Relaxed structures: InAl7As7P

Biaxial strain was applied to InAl7As7P in the (100) plane. Positive strain is tensile. Indices refer to the conventional cell of the ordered crystal (Cm). The atoms and the rest of the lattice relaxed, so that the only stress is the imposed one.

InAl7As7P (Cm), -3% biaxial strain in the (100) plane, relaxed in r2SCAN (VASP):
{"group": "Cm", "cell": {"a": 13.575, "b": 3.908, "c": 13.543, "beta": 99.57}, "sites": [["Al", "2a", 0.0004, 0.5, 0.7501], ["Al", "2a", 0.0024, 0, 0.5048], ["Al", "2a", 0.2488, 0.5, 0.1263], ["Al", "2a", 0.2496, 0, 0.8756], ["Al", "2a", 0.2509, 0.5, 0.6247], ["Al", "2a", 0.2536, 0, 0.374], ["Al", "2a", 0.4996, 0.5, 0.9955], ["As", "2a", 0.1827, 0, 0.0317], ["As", "2a", 0.1842, 0.5, 0.7805], ["As", "2a", 0.1856, 0, 0.5293], ["As", "2a", 0.4301, 0.5, 0.146], ["As", "2a", 0.4332, 0, 0.9034], ["As", "2a", 0.4345, 0.5, 0.6579], ["As", "2a", 0.4355, 0, 0.4146], ["In", "2a", 0.0098, 0.5, 0.2518], ["P", "2a", 0.1993, 0.5, 0.2837]]}

InAl7As7P (Cm), -3% biaxial strain in the (100) plane, relaxed in PBEsol (GPAW):
{"group": "Cm", "cell": {"a": 13.604, "b": 3.912, "c": 13.547, "beta": 99.57}, "sites": [["Al", "2a", 0.0006, 0.5, 0.7501], ["Al", "2a", 0.0025, 0, 0.5045], ["Al", "2a", 0.2491, 0.5, 0.1267], ["Al", "2a", 0.2498, 0, 0.8757], ["Al", "2a", 0.2509, 0.5, 0.6246], ["Al", "2a", 0.2533, 0, 0.3737], ["Al", "2a", 0.4999, 0.5, 0.9957], ["As", "2a", 0.1828, 0, 0.0319], ["As", "2a", 0.1841, 0.5, 0.7805], ["As", "2a", 0.1855, 0, 0.5291], ["As", "2a", 0.4305, 0.5, 0.1469], ["As", "2a", 0.4331, 0, 0.9036], ["As", "2a", 0.4342, 0.5, 0.6577], ["As", "2a", 0.4354, 0, 0.4138], ["In", "2a", 0.01, 0.5, 0.2519], ["P", "2a", 0.1983, 0.5, 0.2837]]}

InAl7As7P (Cm), -1.5% biaxial strain in the (100) plane, relaxed in r2SCAN (VASP):
{"group": "Cm", "cell": {"a": 13.476, "b": 3.969, "c": 13.752, "beta": 99.78}, "sites": [["Al", "2a", 0.0015, 0, 0.5048], ["Al", "2a", 0.2479, 0.5, 0.1264], ["Al", "2a", 0.249, 0, 0.8754], ["Al", "2a", 0.2501, 0.5, 0.6245], ["Al", "2a", 0.2525, 0, 0.3736], ["Al", "2a", 0.499, 0.5, 0.9953], ["Al", "2a", 0.4997, 0, 0.75], ["As", "2a", 0.1838, 0, 0.0318], ["As", "2a", 0.1852, 0.5, 0.7807], ["As", "2a", 0.1865, 0, 0.5295], ["As", "2a", 0.431, 0.5, 0.146], ["As", "2a", 0.4343, 0, 0.9036], ["As", "2a", 0.4355, 0.5, 0.6581], ["As", "2a", 0.4362, 0, 0.4149], ["In", "2a", 0.008, 0.5, 0.2516], ["P", "2a", 0.1997, 0.5, 0.2837]]}

InAl7As7P (Cm), -1.5% biaxial strain in the (100) plane, relaxed in PBEsol (GPAW):
{"group": "Cm", "cell": {"a": 13.493, "b": 3.973, "c": 13.756, "beta": 99.79}, "sites": [["Al", "2a", 0.0015, 0, 0.5044], ["Al", "2a", 0.2481, 0.5, 0.1268], ["Al", "2a", 0.2491, 0, 0.8755], ["Al", "2a", 0.2501, 0.5, 0.6244], ["Al", "2a", 0.2521, 0, 0.3733], ["Al", "2a", 0.4993, 0.5, 0.9956], ["Al", "2a", 0.4998, 0, 0.75], ["As", "2a", 0.1841, 0, 0.0321], ["As", "2a", 0.1852, 0.5, 0.7807], ["As", "2a", 0.1864, 0, 0.5293], ["As", "2a", 0.4315, 0.5, 0.1469], ["As", "2a", 0.4343, 0, 0.9038], ["As", "2a", 0.4353, 0.5, 0.658], ["As", "2a", 0.4361, 0, 0.4141], ["In", "2a", 0.0082, 0.5, 0.2516], ["P", "2a", 0.1988, 0.5, 0.2837]]}

InAl7As7P (Cm), +1.5% biaxial strain in the (100) plane, relaxed in r2SCAN (VASP):
{"group": "Cm", "cell": {"a": 13.294, "b": 4.09, "c": 14.171, "beta": 100.22}, "sites": [["Al", "2a", 0.2464, 0.5, 0.1265], ["Al", "2a", 0.2476, 0, 0.8751], ["Al", "2a", 0.2487, 0.5, 0.6242], ["Al", "2a", 0.2509, 0, 0.3731], ["Al", "2a", 0.4977, 0.5, 0.995], ["Al", "2a", 0.4982, 0, 0.7498], ["Al", "2a", 0.5, 0.5, 0.5047], ["As", "2a", 0.1857, 0, 0.0322], ["As", "2a", 0.1868, 0.5, 0.781], ["As", "2a", 0.1881, 0, 0.5298], ["As", "2a", 0.4328, 0.5, 0.1462], ["As", "2a", 0.4361, 0, 0.9039], ["As", "2a", 0.4372, 0.5, 0.6585], ["As", "2a", 0.4379, 0, 0.4153], ["In", "2a", 0.005, 0.5, 0.251], ["P", "2a", 0.2007, 0.5, 0.2837]]}

InAl7As7P (Cm), +1.5% biaxial strain in the (100) plane, relaxed in PBEsol (GPAW):
{"group": "Cm", "cell": {"a": 13.288, "b": 4.094, "c": 14.175, "beta": 100.25}, "sites": [["Al", "2a", 0.2463, 0.5, 0.127], ["Al", "2a", 0.2477, 0, 0.8752], ["Al", "2a", 0.2485, 0.5, 0.624], ["Al", "2a", 0.2503, 0, 0.3726], ["Al", "2a", 0.4979, 0.5, 0.9953], ["Al", "2a", 0.4982, 0, 0.7498], ["Al", "2a", 0.4997, 0.5, 0.5043], ["As", "2a", 0.1862, 0, 0.0325], ["As", "2a", 0.1871, 0.5, 0.781], ["As", "2a", 0.1882, 0, 0.5296], ["As", "2a", 0.4333, 0.5, 0.1471], ["As", "2a", 0.4364, 0, 0.9042], ["As", "2a", 0.4373, 0.5, 0.6584], ["As", "2a", 0.4377, 0, 0.4145], ["In", "2a", 0.005, 0.5, 0.251], ["P", "2a", 0.2, 0.5, 0.2837]]}

InAl7As7P (Cm), +3% biaxial strain in the (100) plane, relaxed in r2SCAN (VASP):
{"group": "Cm", "cell": {"a": 13.211, "b": 4.15, "c": 14.38, "beta": 100.44}, "sites": [["Al", "2a", 0.2458, 0.5, 0.1266], ["Al", "2a", 0.2471, 0, 0.8749], ["Al", "2a", 0.2481, 0.5, 0.6241], ["Al", "2a", 0.2503, 0, 0.3728], ["Al", "2a", 0.4972, 0.5, 0.9949], ["Al", "2a", 0.4975, 0, 0.7498], ["Al", "2a", 0.4992, 0.5, 0.5047], ["As", "2a", 0.1866, 0, 0.0323], ["As", "2a", 0.1876, 0.5, 0.7811], ["As", "2a", 0.1888, 0, 0.53], ["As", "2a", 0.4337, 0.5, 0.1463], ["As", "2a", 0.437, 0, 0.904], ["As", "2a", 0.438, 0.5, 0.6586], ["As", "2a", 0.4386, 0, 0.4155], ["In", "2a", 0.0037, 0.5, 0.2507], ["P", "2a", 0.2011, 0.5, 0.2836]]}

InAl7As7P (Cm), +3% biaxial strain in the (100) plane, relaxed in PBEsol (GPAW):
{"group": "Cm", "cell": {"a": 13.194, "b": 4.154, "c": 14.384, "beta": 100.47}, "sites": [["Al", "2a", 0.2455, 0.5, 0.127], ["Al", "2a", 0.247, 0, 0.875], ["Al", "2a", 0.2478, 0.5, 0.6238], ["Al", "2a", 0.2496, 0, 0.3723], ["Al", "2a", 0.4973, 0.5, 0.9952], ["Al", "2a", 0.4975, 0, 0.7497], ["Al", "2a", 0.4989, 0.5, 0.5042], ["As", "2a", 0.1872, 0, 0.0327], ["As", "2a", 0.1879, 0.5, 0.7812], ["As", "2a", 0.1889, 0, 0.5297], ["As", "2a", 0.4342, 0.5, 0.1472], ["As", "2a", 0.4373, 0, 0.9043], ["As", "2a", 0.4382, 0.5, 0.6585], ["As", "2a", 0.4386, 0, 0.4146], ["In", "2a", 0.0037, 0.5, 0.2507], ["P", "2a", 0.2006, 0.5, 0.2837]]}

InAl7As7P (Cm), +3% biaxial strain in the (100) plane, other dimensions held, relaxed in r2SCAN (VASP):
{"group": "Cm", "cell": {"a": 13.394, "b": 4.15, "c": 14.38, "beta": 100.3}, "sites": [["Al", "2a", 0.2464, 0.5, 0.1266], ["Al", "2a", 0.2476, 0, 0.875], ["Al", "2a", 0.2486, 0.5, 0.6242], ["Al", "2a", 0.2509, 0, 0.373], ["Al", "2a", 0.4976, 0.5, 0.9951], ["Al", "2a", 0.498, 0, 0.7499], ["Al", "2a", 0.4997, 0.5, 0.5047], ["As", "2a", 0.1859, 0, 0.0322], ["As", "2a", 0.187, 0.5, 0.7811], ["As", "2a", 0.1882, 0, 0.5299], ["As", "2a", 0.4332, 0.5, 0.1463], ["As", "2a", 0.4364, 0, 0.904], ["As", "2a", 0.4374, 0.5, 0.6585], ["As", "2a", 0.4381, 0, 0.4152], ["In", "2a", 0.0045, 0.5, 0.2507], ["P", "2a", 0.2006, 0.5, 0.2835]]}

InAl7As7P (Cm), +3% biaxial strain in the (100) plane, other dimensions held, relaxed in PBEsol (GPAW):
{"group": "Cm", "cell": {"a": 13.4, "b": 4.154, "c": 14.384, "beta": 100.31}, "sites": [["Al", "2a", 0.2463, 0.5, 0.127], ["Al", "2a", 0.2476, 0, 0.8751], ["Al", "2a", 0.2484, 0.5, 0.624], ["Al", "2a", 0.2503, 0, 0.3725], ["Al", "2a", 0.4978, 0.5, 0.9955], ["Al", "2a", 0.4981, 0, 0.7499], ["Al", "2a", 0.4994, 0.5, 0.5042], ["As", "2a", 0.1864, 0, 0.0325], ["As", "2a", 0.1872, 0.5, 0.7811], ["As", "2a", 0.1882, 0, 0.5297], ["As", "2a", 0.4336, 0.5, 0.1473], ["As", "2a", 0.4367, 0, 0.9043], ["As", "2a", 0.4375, 0.5, 0.6583], ["As", "2a", 0.438, 0, 0.4143], ["In", "2a", 0.0046, 0.5, 0.2507], ["P", "2a", 0.1998, 0.5, 0.2835]]}
